Relaxed structures from a DFT study of Nb on Ga's site in GaAs (F-43m); neutral

They can include metastable forms, forms that only their symmetry keeps from distorting, and reference structures, such as a clean host or a free molecule. Many lattices were held, and may come from another functional.

A supercell with the defect (32 As, 31 Ga and 1 Nb atoms, net moment 2 μB), relaxed in r2SCAN:
64
Lattice="0 11.3437 0 -11.3437 0 0 0 0 11.3437" pbc="T T T"
Ga -8.487 2.854 0.001
Ga -2.857 2.854 -0.001
Ga -5.672 5.669 0
Ga 0 5.668 0
Ga -8.487 8.484 -0.001
Ga -2.856 8.484 0.001
Ga -5.672 11.34 0
Nb 0 11.341 0
As -4.255 1.415 1.418
As -7.079 4.262 1.423
As -1.418 4.252 1.419
As -9.925 7.085 1.418
As -4.264 7.076 1.423
As -7.088 9.922 1.419
As -9.881 1.459 1.462
As -1.462 9.879 1.462
Ga -5.669 2.833 2.836
Ga -8.508 5.672 2.836
Ga -2.835 5.666 2.836
Ga -5.674 8.505 2.836
Ga 0.001 2.854 2.857
Ga 0 8.484 2.856
Ga -8.487 11.341 2.857
Ga -2.856 11.34 2.857
As -7.079 1.42 4.265
As -1.418 1.415 4.256
As -9.921 4.262 4.265
As -4.254 4.251 4.254
As -7.089 7.086 4.254
As -1.422 7.076 4.264
As -9.925 9.922 4.256
As -4.264 9.918 4.265
Ga -8.508 2.833 5.675
Ga -2.835 2.833 5.669
Ga -5.672 5.668 5.672
Ga 0 5.669 5.672
Ga -8.507 8.505 5.669
Ga -2.836 8.505 5.675
Ga -5.672 11.341 5.672
Ga 0 11.34 5.672
As -9.925 1.415 7.088
As -4.264 1.42 7.079
As -7.089 4.251 7.09
As -1.422 4.262 7.079
As -9.921 7.076 7.079
As -4.254 7.086 7.089
As -7.079 9.919 7.079
As -1.418 9.922 7.088
Ga -5.674 2.833 8.508
Ga -0.001 2.854 8.487
Ga -8.508 5.666 8.508
Ga -2.836 5.672 8.508
Ga -5.669 8.505 8.508
Ga 0.001 8.484 8.487
Ga -8.487 11.34 8.487
Ga -2.856 11.341 8.487
As -7.088 1.415 9.925
As -1.462 1.459 9.881
As -9.925 4.252 9.925
As -4.264 4.262 9.921
As -7.079 7.076 9.921
As -1.418 7.085 9.925
As -9.881 9.879 9.882
As -4.255 9.922 9.925

A supercell with the defect (108 As, 107 Ga and 1 Nb atoms, net moment 2 μB), relaxed in r2SCAN:
216
Lattice="0 17.0155 0 -17.0155 0 0 0 0 17.0155" pbc="T T T"
Ga -11.343 0 0
Ga -5.672 0 0
Ga -8.508 2.837 0
Ga -14.155 2.86 0.002
Ga -2.859 2.859 0
Ga -5.681 5.682 0.002
Ga 0 5.673 0
Ga -14.178 8.508 0
Ga -8.507 8.508 0
Ga -2.837 8.508 0
Ga -11.334 11.334 0.002
Ga -5.681 11.334 -0.002
Ga 0 11.343 0
Ga -14.156 14.156 0
Ga -8.508 14.178 0
Ga -2.858 14.157 0.002
As -9.925 1.418 1.418
As -4.257 1.419 1.42
As -12.744 4.271 1.422
As -7.091 4.255 1.419
As -1.419 4.257 1.419
As -15.598 7.09 1.418
As -9.921 7.094 1.42
As -4.256 7.091 1.419
As -12.76 9.924 1.419
As -7.094 9.922 1.42
As -1.418 9.925 1.418
As -4.27 12.745 1.422
As -15.597 12.758 1.42
As -9.924 12.76 1.419
As -12.758 15.596 1.419
As -7.091 15.597 1.418
As -15.551 1.464 1.465
As -1.46 15.555 1.46
Ga -8.508 0 2.837
Ga -11.339 2.837 2.837
Ga -5.673 2.836 2.837
Ga -14.178 5.676 2.837
Ga -8.507 5.673 2.837
Ga -2.837 5.673 2.837
Ga -11.343 8.508 2.837
Ga -5.673 8.507 2.837
Ga 0 8.508 2.837
Ga -14.179 11.342 2.837
Ga -8.508 11.343 2.837
Ga -2.837 11.339 2.837
Ga -11.342 14.179 2.837
Ga -5.676 14.178 2.837
Ga -14.156 0 2.86
Ga 0 2.859 2.859
Ga -0.002 14.157 2.858
Ga -2.858 17.013 2.858
As -12.746 1.421 4.271
As -7.092 1.418 4.256
As -1.42 1.419 4.257
As -15.594 4.27 4.271
As -9.924 4.255 4.256
As -4.254 4.254 4.254
As -12.76 7.091 4.256
As -7.09 7.09 4.255
As -1.419 7.091 4.256
As -15.597 9.924 4.256
As -9.926 9.925 4.255
As -4.256 9.924 4.256
As -1.422 12.745 4.27
As -12.762 12.761 4.255
As -7.092 12.76 4.256
As -15.597 15.595 4.257
As -9.924 15.596 4.256
As -4.27 15.593 4.27
Ga -5.681 0.002 5.681
Ga 0 0 5.672
Ga -14.178 2.837 5.677
Ga -8.507 2.837 5.672
Ga -2.837 2.836 5.673
Ga -11.343 5.673 5.672
Ga -5.672 5.672 5.672
Ga -0.002 5.682 5.681
Ga -14.178 8.509 5.672
Ga -8.508 8.508 5.672
Ga -2.837 8.507 5.673
Ga -11.344 11.344 5.672
Ga -5.672 11.343 5.672
Ga 0.002 11.334 5.681
Ga -14.179 14.179 5.673
Ga -8.508 14.178 5.673
Ga -2.837 14.178 5.676
Ga -11.334 17.014 5.681
As -15.598 1.418 7.091
As -9.922 1.42 7.094
As -4.255 1.419 7.092
As -12.76 4.256 7.092
As -7.09 4.255 7.09
As -1.419 4.255 7.091
As -15.595 7.093 7.094
As -9.926 7.09 7.09
As -4.255 7.09 7.09
As -12.761 9.925 7.09
As -7.09 9.925 7.09
As -1.42 9.922 7.094
As -15.597 12.76 7.092
As -9.926 12.76 7.09
As -4.256 12.76 7.092
As -12.76 15.596 7.091
As -7.094 15.595 7.094
As -1.418 15.597 7.091
Ga -14.178 0 8.508
Ga -8.507 0 8.507
Ga -2.837 0 8.508
Ga -11.343 2.838 8.508
Ga -5.672 2.837 8.507
Ga 0 2.837 8.508
Ga -14.178 5.673 8.508
Ga -8.508 5.672 8.508
Ga -2.837 5.673 8.507
Ga -11.343 8.508 8.508
Ga -5.672 8.508 8.508
Ga 0 8.508 8.507
Ga -14.178 11.343 8.507
Ga -8.508 11.343 8.508
Ga -2.837 11.343 8.508
Ga -11.343 14.178 8.507
Ga -5.673 14.178 8.508
Ga 0 14.178 8.508
As -12.76 1.419 9.924
As -7.094 1.42 9.922
As -1.418 1.418 9.925
As -15.597 4.255 9.924
As -9.926 4.255 9.926
As -4.256 4.255 9.925
As -12.761 7.089 9.926
As -7.09 7.09 9.926
As -1.42 7.094 9.921
As -15.595 9.921 9.922
As -9.926 9.925 9.926
As -4.255 9.925 9.926
As -12.76 12.76 9.925
As -7.09 12.76 9.926
As -1.419 12.76 9.924
As -15.598 15.597 9.925
As -9.921 15.596 9.921
As -4.256 15.596 9.924
Ga -11.333 0.002 11.333
Ga 0 0 11.343
Ga -14.179 2.837 11.342
Ga -8.508 2.838 11.343
Ga -2.837 2.837 11.339
Ga -17.013 5.682 11.333
Ga -11.344 5.672 11.344
Ga -5.672 5.673 11.343
Ga -14.178 8.507 11.343
Ga -8.508 8.508 11.343
Ga -2.837 8.508 11.343
Ga -11.343 11.343 11.343
Ga -5.672 11.344 11.344
Ga -0.002 11.334 11.334
Ga -14.178 14.179 11.339
Ga -8.507 14.178 11.343
Ga -2.837 14.179 11.342
Ga -5.681 17.014 11.334
As -4.271 1.421 12.746
As -1.422 4.271 12.744
As -15.594 12.745 12.746
As -12.744 15.594 12.744
As -15.596 1.419 12.759
As -9.924 1.419 12.76
As -12.762 4.254 12.762
As -7.092 4.256 12.76
As -15.597 7.091 12.76
As -9.926 7.09 12.761
As -4.256 7.091 12.76
As -12.76 9.924 12.76
As -7.09 9.925 12.761
As -1.419 9.924 12.76
As -9.925 12.76 12.76
As -4.255 12.761 12.762
As -7.091 15.596 12.76
As -1.42 15.596 12.758
Ga -8.508 0 14.178
Ga -2.86 0 14.156
Ga -11.342 2.837 14.179
Ga -5.677 2.837 14.178
Ga -0.002 2.86 14.155
Ga -14.179 5.673 14.179
Ga -8.508 5.673 14.178
Ga -2.837 5.676 14.178
Ga -11.343 8.507 14.178
Ga -5.672 8.509 14.178
Ga 0 8.508 14.178
Ga -14.178 11.338 14.178
Ga -8.507 11.343 14.178
Ga -2.837 11.342 14.179
Ga -11.339 14.179 14.178
Ga -5.673 14.179 14.179
Ga 0 14.156 14.156
Ga -14.155 17.013 14.155
As -12.759 1.419 15.596
As -7.091 1.418 15.598
As -1.465 1.464 15.551
As -15.596 4.257 15.596
As -9.924 4.255 15.597
As -4.271 4.27 15.594
As -12.76 7.091 15.597
As -7.094 7.093 15.595
As -1.418 7.09 15.598
As -15.598 9.924 15.598
As -9.922 9.921 15.595
As -4.256 9.924 15.597
As -12.746 12.745 15.594
As -7.092 12.76 15.597
As -1.42 12.758 15.597
As -15.551 15.55 15.551
As -9.925 15.597 15.598
As -4.257 15.595 15.597
Nb -17.011 0.005 17.011
Ga -11.333 5.682 17.013

A supercell with the defect (32 As, 31 Ga and 1 Nb atoms, net moment 2 μB), relaxed in HSE06 with r2SCAN's correction to the forces for the k-mesh:
64
Lattice="0 11.3332 0 -11.3332 0 0 0 0 11.3332" pbc="T T T"
Ga -5.667 -0.001 0
Nb -0.001 -0.001 0.001
Ga -8.479 2.854 0.001
Ga -2.855 2.853 0
Ga -5.667 5.667 0
Ga 0 5.666 0
Ga -8.48 8.479 0
Ga -2.854 8.479 0.001
As -4.251 1.417 1.417
As -7.072 4.261 1.42
As -1.417 4.251 1.417
As -9.916 7.082 1.417
As -4.26 7.073 1.421
As -7.082 9.916 1.417
As -9.869 1.464 1.463
As -1.463 9.87 1.463
Ga -5.664 2.833 2.833
Ga -8.5 5.669 2.833
Ga -2.834 5.664 2.834
Ga -5.669 8.499 2.834
Ga -8.48 0 2.854
Ga 0 2.853 2.855
Ga -0.001 8.479 2.854
Ga -2.854 11.332 2.854
As -4.25 4.25 4.25
As -7.072 1.422 4.26
As -1.417 1.417 4.251
As -9.912 4.261 4.26
As -7.083 7.083 4.25
As -1.42 7.073 4.26
As -9.916 9.916 4.251
As -4.26 9.913 4.26
Ga -5.667 0 5.667
Ga 0 -0.001 5.667
Ga -8.501 2.833 5.669
Ga -2.833 2.833 5.664
Ga -5.667 5.666 5.667
Ga 0 5.667 5.667
Ga -8.5 8.5 5.664
Ga -2.834 8.499 5.669
As -9.916 1.417 7.081
As -4.26 1.422 7.072
As -7.083 4.25 7.083
As -1.42 4.261 7.072
As -9.912 7.074 7.072
As -4.25 7.083 7.083
As -7.072 9.913 7.072
As -1.417 9.916 7.082
Ga -8.48 -0.001 8.48
Ga -2.854 0 8.48
Ga -5.669 2.833 8.501
Ga -0.001 2.854 8.479
Ga -8.5 5.664 8.5
Ga -2.833 5.669 8.5
Ga -5.664 8.5 8.5
Ga 0 8.479 8.48
As -7.081 1.417 9.916
As -1.463 1.464 9.869
As -9.916 4.251 9.916
As -4.26 4.261 9.912
As -7.072 7.074 9.912
As -1.417 7.082 9.916
As -9.87 9.871 9.87
As -4.251 9.916 9.916

A supercell with the defect (32 As, 31 Ga and 1 Nb atoms, net moment 2 μB), relaxed in PBEsol with r2SCAN's correction to the forces for the k-mesh:
64
Lattice="0 11.3667 0 -11.3667 0 0 0 0 11.3667" pbc="T T T"
Ga -5.683 0 -0.001
Ga -8.507 2.859 -0.001
Ga -2.857 2.859 0.001
Ga -5.684 5.683 0.001
Ga 0.001 5.683 -0.001
Ga -8.508 8.51 0.001
Nb -0.005 11.362 0.005
As -9.918 1.448 1.446
As -4.264 1.422 1.42
As -7.095 4.271 1.427
As -1.42 4.265 1.42
As -9.944 7.103 1.42
As -4.271 7.096 1.426
As -7.101 9.946 1.42
As -1.451 9.916 1.451
Ga -5.681 2.84 2.842
Ga -8.527 5.686 2.843
Ga -2.842 5.679 2.842
Ga -5.687 8.525 2.842
Ga -8.508 -0.001 2.857
Ga -2.861 0.003 2.861
Ga -0.001 2.859 2.857
Ga -11.364 8.506 2.861
As -7.096 1.425 4.271
As -1.42 1.422 4.264
As -9.942 4.271 4.271
As -4.263 4.262 4.263
As -7.104 7.104 4.263
As -1.426 7.096 4.271
As -9.944 9.946 4.264
As -4.271 9.941 4.271
Ga -5.684 -0.001 5.684
Ga 0.001 0 5.683
Ga -8.525 2.841 5.686
Ga -2.842 2.84 5.681
Ga -5.684 5.682 5.684
Ga -0.001 5.683 5.684
Ga -8.527 8.524 5.681
Ga -2.842 8.525 5.687
As -9.945 1.422 7.101
As -4.271 1.425 7.096
As -7.103 4.263 7.103
As -1.427 4.271 7.096
As -9.942 7.096 7.096
As -4.263 7.104 7.104
As -7.096 9.94 7.096
As -1.42 9.946 7.101
Ga -8.507 0.001 8.507
Ga -2.857 -0.001 8.508
Ga -5.686 2.841 8.525
Ga 0.001 2.859 8.507
Ga -8.525 5.68 8.525
Ga -2.842 5.686 8.527
Ga -5.681 8.524 8.527
Ga -0.001 8.51 8.508
As -7.101 1.422 9.945
As -1.446 1.448 9.918
As -9.945 4.265 9.945
As -4.271 4.271 9.942
As -7.096 7.096 9.942
As -1.42 7.103 9.945
As -9.918 9.921 9.918
As -4.264 9.946 9.944
Ga -2.861 8.506 11.364
